ScBiO2 (R-3m)

ScBiO2 was modelled from LuBiO2 (R-3m) by replacing Lu by Sc.

How was it computed?
VASP relaxed the cell in r2SCAN, with PBE PAW potentials (O, Sc_sv, Bi_d), a 520 eV cutoff, Gaussian smearing of 0.1 eV. A copy was also relaxed with the machine-learned potential MACE-MPA-0.

Computing times, on virtual CPUs of a shared AMD EPYC server
Method | k-points | One run
r2SCAN (VASP) | 13×13×13 | 2.6 min on 4 CPUs
OFR2 (VASP) | 13×13×13 | 92 s on 2 CPUs
SCAN (VASP) | 13×13×13 | 6.3 min on 2 CPUs
HSE06 (VASP) | 10×10×10 | 36 min on 16 CPUs
MACE-MPA-0 | n/a | under 1 s on 1 CPU
One run is the wall time to compute the 4-atom cell from scratch, at fixed geometry with those k-points, plus any analysis of its bands, orbitals and charges, which differs between methods. HSE06 (VASP) takes its exact exchange from every second k-point along each axis.

The density of states is a broadened average over interpolated bands, and can be 20% or more from the value at the Fermi level itself.

Where are the atoms?
Trigonal, R-3m (No. 166, hexagonal axes), with a = 3.299 Å, c = 20.428 Å
O 6c (0, 0, 0.3829)
Sc 3a (0, 0, 0)
Bi 3b (0, 0, 1/2)

What is known of its stability?
At 0 K, MACE-MPA-0 finds no imaginary vibration in a supercell of 64 atoms.

What does the calculation predict?
Formation energy (eV/atom): r2SCAN gives −2.574, MACE-MPA-0 gives −2.539
Volume per atom (Å³): r2SCAN gives 16.05, MACE-MPA-0 gives 16.09
Bulk modulus (GPa): MACE-MPA-0 gives 129
Density of states at E_F (states/eV per atom): r2SCAN gives 0.11

It has no band gap in r2SCAN, and the states at the Fermi level are mainly Bi p. It has none in HSE06 either.